Relaxed structures: LiAgH2O2

Hydrostatic pressure was applied to LiAgH2O2. The atoms and the lattice relaxed at each pressure.

LiAgH2O2 (Pma2), at 6 GPa, relaxed in PBEsol (Quantum ESPRESSO) (doubtful):
{"group": "Pma2", "cell": {"a": 5.521, "b": 6.212, "c": 2.803}, "sites": [["Ag", "2a", 0, 0, 0.0374], ["H", "2c", 0.25, 0.2698, 0.4162], ["H", "2c", 0.25, 0.7174, 0.5562], ["Li", "2b", 0, 0.5, 0.0412], ["O", "2c", 0.25, 0.3262, 0.7471], ["O", "2c", 0.25, 0.723, 0.2019]]}
